Crystal record: Hf2RhCu (P4/mmm)

Hf2RhCu was derived from Hf2RhZn (P4/mmm) by replacing Zn by Cu.

How was it computed?
The geometry is from r2SCAN (our DFT code, 500 eV cutoff) under symmetry constraints. Single-point runs followed with the hybrid HSE06 (our DFT code). Values from PBEsol (our DFT code) and the machine-learned potential PET-OMAD-S follow a separate relaxation.

Computing times, on virtual CPUs of a shared AMD EPYC server
Method | k-points | One run
r2SCAN (our DFT code) | 12×12×6 | 54 s on 1 CPU
r2SCAN (VASP) | 12×12×6 | not given
PBEsol (our DFT code) | 12×12×6 | 55 s on 1 CPU
r2SCAN+SOC (our DFT code) | 12×12×6 | 71 s on 2 CPUs
HSE06 (our DFT code) | 10×10×5 | 46 s on 4 CPUs
HISS (our DFT code) | 10×10×5 | 60 s on 4 CPUs
PET-OMAD-S | n/a | under 1 s on 1 CPU
One run is the wall time to compute the 4-atom cell from scratch, at fixed geometry with those k-points, plus any analysis of its bands, orbitals and charges, which differs between methods.

The Fermi velocity is from interpolated bands, which at times puts it 10 to 20% too low. HSE06 tends to make a metal's bands too wide and its moments too large, so a GGA is often nearer to measurement. The density of states is a broadened average over interpolated bands, and can be 20% or more from the value at the Fermi level itself.

Where are the atoms?
The crystal is tetragonal (P4/mmm). Its primitive cell in extended XYZ format, in Å:
4
Lattice="3.2274 0 0 0 3.2274 0 0 0 6.5121" pbc="T T T"
Cu 1.614 1.614 3.256
Rh 1.614 1.614 0
Hf 0 0 1.644
Hf 0 0 4.868

What does the calculation predict?
Property | r2SCAN | HSE06 | PBEsol | PET-OMAD-S
Formation energy (eV/atom) | −0.493 | n/a | −0.467 | −0.467
Volume per atom (Å³) | 16.96 | n/a | 16.62 | 16.66
Bulk modulus (GPa) | n/a | n/a | 165 | 145
Density of states at E_F (states/eV per atom) | 0.91 | 0.73 | 0.97 | n/a
Highest phonon at Γ (cm⁻¹) | n/a | n/a | 161 | 152
Mean Fermi velocity (10⁵ m/s) | 3.7 | 4.0 | 3.6 | n/a

It has no band gap in r2SCAN. It has none in HSE06 or HISS either.

What is known of its stability?
At 0 K, PBEsol finds no imaginary vibration at the zone centre, though PET-OMAD-S finds it unstable, with imaginary vibration in a supercell of 16 atoms (down to 34i cm⁻¹).